Relaxed structures: ZrTiTe4

One point defect at a time was put into ZrTiTe4: Zr-on-Ti antisite; Te-on-Ti antisite; Te vacancy (next to 2 Ti and 1 Zr). The perfect cell has 24 atoms. Its lattice was held, and the atoms relaxed.

ZrTiTe4 (P2/m), relaxed in r2SCAN+D3(BJ)-ATM (our DFT code):
{"group": "P2/m", "cell": {"a": 6.653, "b": 3.892, "c": 6.752, "beta": 90.02}, "sites": [["Te", "2m", 0.2551, 0, 0.3439], ["Te", "2n", 0.2645, 0.5, 0.823], ["Ti", "1f", 0, 0.5, 0.5], ["Zr", "1a", 0, 0, 0]]}

A neutral Zr-on-Ti antisite in ZrTiTe4 (P2/m), 24-atom cell, relaxed in r2SCAN+D3(BJ) (our DFT code):
{"group": "C2/m", "cell": {"a": 13.227, "b": 15.542, "c": 9.439, "beta": 134.47}, "sites": [["Te", "4i", 0.0276, 0.5, 0.8221], ["Te", "4i", 0.0309, 0, 0.8344], ["Te", "8j", 0.0286, 0.2494, 0.8228], ["Te", "8j", 0.206, 0.3752, 0.6554], ["Te", "8j", 0.2136, 0.1294, 0.6624], ["Ti", "2d", 0, 0.5, 0.5], ["Ti", "4h", 0, 0.2509, 0.5], ["Zr", "2c", 0, 0, 0.5], ["Zr", "8j", 0.2487, 0.3748, 0.9985]]}

A neutral Zr-on-Ti antisite in ZrTiTe4 (P2/m), 24-atom cell, relaxed in rVV10 (our DFT code):
{"group": "C2/m", "cell": {"a": 13.316, "b": 15.697, "c": 9.522, "beta": 134.31}, "sites": [["Te", "4i", 0.0264, 0, 0.8226], ["Te", "4i", 0.0295, 0.5, 0.8344], ["Te", "8j", 0.0273, 0.2506, 0.8233], ["Te", "8j", 0.2076, 0.1248, 0.6557], ["Te", "8j", 0.2149, 0.3707, 0.6624], ["Ti", "2c", 0, 0, 0.5], ["Ti", "4h", 0, 0.2491, 0.5], ["Zr", "2d", 0, 0.5, 0.5], ["Zr", "8j", 0.2486, 0.1252, 0.9984]]}

A neutral Zr-on-Ti antisite in ZrTiTe4 (P2/m), 24-atom cell, relaxed in r2SCAN+D3(BJ)-ATM (our DFT code):
{"group": "C2/m", "cell": {"a": 13.306, "b": 15.57, "c": 9.477, "beta": 134.57}, "sites": [["Te", "4i", 0.0285, 0.5, 0.8222], ["Te", "4i", 0.0319, 0, 0.8346], ["Te", "8j", 0.0294, 0.2494, 0.8228], ["Te", "8j", 0.2052, 0.3753, 0.6552], ["Te", "8j", 0.2127, 0.1294, 0.6624], ["Ti", "2d", 0, 0.5, 0.5], ["Ti", "4h", 0, 0.2509, 0.5], ["Zr", "2c", 0, 0, 0.5], ["Zr", "8j", 0.2486, 0.3747, 0.9981]]}

A neutral Zr-on-Ti antisite in ZrTiTe4 (P2/m), 24-atom cell, relaxed in LDA (CP2K):
{"group": "C2/m", "cell": {"a": 12.964, "b": 15.147, "c": 9.234, "beta": 134.41}, "sites": [["Te", "4i", 0.0244, 0.5, 0.8227], ["Te", "4i", 0.0274, 0, 0.8345], ["Te", "8j", 0.0254, 0.2496, 0.8235], ["Te", "8j", 0.2094, 0.3752, 0.6553], ["Te", "8j", 0.2168, 0.1293, 0.6621], ["Ti", "2d", 0, 0.5, 0.5], ["Ti", "4h", 0, 0.2506, 0.5], ["Zr", "2c", 0, 0, 0.5], ["Zr", "8j", 0.2488, 0.3749, 0.9985]]}

A neutral Te-on-Ti antisite in ZrTiTe4 (P2/m), 24-atom cell, relaxed in r2SCAN+D3(BJ) (our DFT code):
{"group": "C2/m", "cell": {"a": 13.227, "b": 15.542, "c": 9.439, "beta": 134.47}, "sites": [["Te", "2c", 0, 0, 0.5], ["Te", "4i", 0.0282, 0.5, 0.8233], ["Te", "4i", 0.0355, 0, 0.848], ["Te", "8j", 0.0271, 0.2484, 0.8211], ["Te", "8j", 0.206, 0.3765, 0.6522], ["Te", "8j", 0.2166, 0.1346, 0.6695], ["Ti", "2d", 0, 0.5, 0.5], ["Ti", "4h", 0, 0.256, 0.5], ["Zr", "8j", 0.2459, 0.3739, 0.9922]]}

A neutral Te-on-Ti antisite in ZrTiTe4 (P2/m), 24-atom cell, relaxed in rVV10 (our DFT code):
{"group": "C2/m", "cell": {"a": 13.316, "b": 15.697, "c": 9.522, "beta": 134.31}, "sites": [["Te", "2d", 0, 0.5, 0.5], ["Te", "4i", 0.0266, 0, 0.8237], ["Te", "4i", 0.0354, 0.5, 0.852], ["Te", "8j", 0.0257, 0.2521, 0.8208], ["Te", "8j", 0.2075, 0.1232, 0.6522], ["Te", "8j", 0.2198, 0.364, 0.6716], ["Ti", "2c", 0, 0, 0.5], ["Ti", "4h", 0, 0.2427, 0.5], ["Zr", "8j", 0.2455, 0.126, 0.9925]]}

A neutral Te-on-Ti antisite in ZrTiTe4 (P2/m), 24-atom cell, relaxed in r2SCAN+D3(BJ)-ATM (our DFT code):
{"group": "C2/m", "cell": {"a": 13.306, "b": 15.57, "c": 9.477, "beta": 134.57}, "sites": [["Te", "2c", 0, 0, 0.5], ["Te", "4i", 0.0292, 0.5, 0.8233], ["Te", "4i", 0.0363, 0, 0.8478], ["Te", "8j", 0.0281, 0.2485, 0.8211], ["Te", "8j", 0.2052, 0.3765, 0.6522], ["Te", "8j", 0.2157, 0.1345, 0.6693], ["Ti", "2d", 0, 0.5, 0.5], ["Ti", "4h", 0, 0.2561, 0.5], ["Zr", "8j", 0.2462, 0.3739, 0.9928]]}

A neutral Te-on-Ti antisite in ZrTiTe4 (P2/m), 24-atom cell, relaxed in LDA (CP2K):
{"group": "C2/m", "cell": {"a": 12.964, "b": 15.147, "c": 9.234, "beta": 134.41}, "sites": [["Te", "2c", 0, 0, 0.5], ["Te", "4i", 0.0248, 0.5, 0.8242], ["Te", "4i", 0.0337, 0, 0.8535], ["Te", "8j", 0.0234, 0.2479, 0.8205], ["Te", "8j", 0.2092, 0.377, 0.6515], ["Te", "8j", 0.2223, 0.1367, 0.6725], ["Ti", "2d", 0, 0.5, 0.5], ["Ti", "4h", 0, 0.2575, 0.5], ["Zr", "8j", 0.2457, 0.374, 0.9921]]}

A neutral Te vacancy (next to 2 Ti and 1 Zr) in ZrTiTe4 (P2/m), 24-atom cell, relaxed in r2SCAN+D3(BJ) (our DFT code):
23
Lattice="-6.7284 0 -6.6201 6.7432 0 -6.6065 0.0074 -7.7711 -6.6133" pbc="T T T"
Te 1.196 -5.829 -14.971
Ti -3.171 -5.521 -13.37
Ti 3.294 -5.874 -13.187
Zr 0.1 -3.808 -13.173
Te -1.24 -5.801 -11.489
Te -4.358 -3.884 -11.488
Te 2.378 -3.887 -11.481
Te -1.142 -1.875 -11.451
Te 5.594 -5.896 -11.444
Te -2.208 -4.006 -8.378
Te 4.528 -3.765 -8.371
Te 1.188 -1.942 -8.358
Te 4.286 0 -8.424
Te 1.243 -5.881 -8.289
Te -5.493 -1.89 -8.295
Te -2.41 0 -8.189
Ti -3.179 -2.25 -6.757
Zr 6.427 0 -6.758
Zr 0.093 -3.963 -6.559
Ti 3.287 -1.897 -6.574
Zr -0.026 0 -6.599
Te -1.247 -1.97 -4.876
Te 2.256 0 -4.851

A neutral Te vacancy (next to 2 Ti and 1 Zr) in ZrTiTe4 (P2/m), 24-atom cell, relaxed in rVV10 (our DFT code):
23
Lattice="-6.8037 0 -6.6621 6.8236 0 -6.6534 0.01 -7.8487 -6.6577" pbc="T T T"
Te 1.213 -5.885 -15.094
Ti -3.197 -5.582 -13.458
Ti 3.328 -5.93 -13.274
Zr 0.109 -3.84 -13.257
Te 5.668 -5.955 -11.5
Te -1.246 -5.865 -11.548
Te -4.404 -3.927 -11.543
Te 2.409 -3.921 -11.539
Te -1.145 -1.894 -11.504
Te 4.331 0 -8.507
Te 1.255 -5.942 -8.36
Te -2.229 -4.042 -8.446
Te 4.584 -3.807 -8.442
Te 1.203 -1.964 -8.436
Te -5.559 -1.907 -8.364
Te -2.427 0 -8.265
Ti -3.207 -2.267 -6.801
Zr 6.489 0 -6.81
Zr 0.099 -4.009 -6.599
Ti 3.318 -1.918 -6.617
Zr -0.014 0 -6.647
Te -1.256 -1.984 -4.891
Te 2.285 0 -4.865

A neutral Te vacancy (next to 2 Ti and 1 Zr) in ZrTiTe4 (P2/m), 24-atom cell, relaxed in r2SCAN+D3(BJ)-ATM (our DFT code):
23
Lattice="-6.7437 0 -6.6591 6.7604 0 -6.6473 0.0083 -7.785 -6.6532" pbc="T T T"
Te 1.2 -5.838 -15.049
Ti -3.176 -5.527 -13.453
Ti 3.305 -5.882 -13.267
Zr 0.101 -3.814 -13.251
Te -1.241 -5.811 -11.57
Te -4.366 -3.891 -11.568
Te 2.386 -3.894 -11.562
Te 5.609 -5.907 -11.525
Te -1.143 -1.878 -11.531
Te 4.296 0 -8.465
Te -2.211 -4.014 -8.421
Te 4.541 -3.771 -8.415
Te 1.192 -1.947 -8.396
Te 1.247 -5.892 -8.326
Te -5.505 -1.893 -8.332
Te -2.417 0 -8.223
Ti -3.184 -2.258 -6.8
Zr 6.439 0 -6.801
Zr 0.093 -3.971 -6.598
Ti 3.296 -1.902 -6.614
Zr -0.023 0 -6.64
Te -1.25 -1.974 -4.917
Te 2.263 0 -4.893

A neutral Te vacancy (next to 2 Ti and 1 Zr) in ZrTiTe4 (P2/m), 24-atom cell, relaxed in LDA (CP2K):
23
Lattice="-6.5791 0 -6.4788 6.6125 0 -6.4848 0.0167 -7.5734 -6.4818" pbc="T T T"
Te 1.19 -5.675 -14.717
Ti -3.093 -5.405 -13.09
Ti 3.247 -5.716 -12.928
Zr 0.11 -3.706 -12.913
Te -1.191 -5.66 -11.217
Te 5.493 -5.739 -11.171
Te -4.253 -3.792 -11.213
Te 2.343 -3.781 -11.215
Te -1.103 -1.835 -11.168
Te 4.215 0 -8.291
Te 1.22 -5.73 -8.179
Te -2.16 -3.894 -8.24
Te 4.436 -3.679 -8.243
Te 1.174 -1.898 -8.235
Te -5.376 -1.843 -8.176
Te -2.331 0 -8.086
Ti -3.109 -2.169 -6.609
Zr 6.316 0 -6.616
Zr -0.003 0 -6.469
Zr 0.093 -3.867 -6.431
Ti 3.231 -1.858 -6.446
Te -1.208 -1.914 -4.735
Te 2.224 0 -4.717
